Relaxed structures: SiC

Biaxial strain was applied to SiC in the (10-10) plane. Positive strain is tensile. The atoms and the rest of the lattice relaxed, so that the only stress is the imposed one.

SiC (P63mc), -1.5% biaxial strain in the (10-10) plane, relaxed in PBEsol+D3(BJ) (GPAW):
{"group": "Cmc2_1", "cell": {"a": 3.018, "b": 5.337, "c": 4.953}, "sites": [["C", "4a", 0, 0.3353, 0.6235], ["Si", "4a", 0, 0.3336, 0.0005]]}

SiC (P63mc), -0.75% biaxial strain in the (10-10) plane, relaxed in PBEsol+D3(BJ) (GPAW):
{"group": "Cmc2_1", "cell": {"a": 3.041, "b": 5.322, "c": 4.991}, "sites": [["C", "4a", 0, 0.3343, 0.6238], ["Si", "4a", 0, 0.3334, 0.0002]]}

SiC (P63mc), +0.75% biaxial strain in the (10-10) plane, relaxed in PBEsol (VASP):
{"group": "Cmc2_1", "cell": {"a": 3.101, "b": 5.318, "c": 5.088}, "sites": [["C", "4a", 0, 0.3325, 0.8757], ["Si", "4a", 0, 0.3332, 0.5003]]}

SiC (P63mc), +0.75% biaxial strain in the (10-10) plane, relaxed in PBEsol+D3(BJ) (GPAW):
{"group": "Cmc2_1", "cell": {"a": 3.087, "b": 5.294, "c": 5.066}, "sites": [["C", "4a", 0, 0.3324, 0.8756], ["Si", "4a", 0, 0.3332, 0.5004]]}

SiC (P63mc), +1.5% biaxial strain in the (10-10) plane, relaxed in PBEsol (VASP):
{"group": "Cmc2_1", "cell": {"a": 3.124, "b": 5.305, "c": 5.126}, "sites": [["C", "4a", 0, 0.3317, 0.8755], ["Si", "4a", 0, 0.3332, 0.5005]]}

SiC (P63mc), +1.5% biaxial strain in the (10-10) plane, relaxed in PBEsol+D3(BJ) (GPAW):
{"group": "Cmc2_1", "cell": {"a": 3.11, "b": 5.281, "c": 5.104}, "sites": [["C", "4a", 0, 0.3316, 0.8754], ["Si", "4a", 0, 0.3331, 0.5006]]}

SiC (P63mc), +1.5% biaxial strain in the (10-10) plane, other dimensions held, relaxed in PBEsol (VASP):
{"group": "Cmc2_1", "cell": {"a": 3.124, "b": 5.33, "c": 5.126}, "sites": [["C", "4a", 0, 0.3321, 0.8756], ["Si", "4a", 0, 0.3332, 0.5004]]}

SiC (P63mc), +1.5% biaxial strain in the (10-10) plane, other dimensions held, relaxed in PBEsol+D3(BJ) (GPAW):
{"group": "Cmc2_1", "cell": {"a": 3.11, "b": 5.307, "c": 5.104}, "sites": [["C", "4a", 0, 0.3321, 0.8755], ["Si", "4a", 0, 0.3332, 0.5005]]}
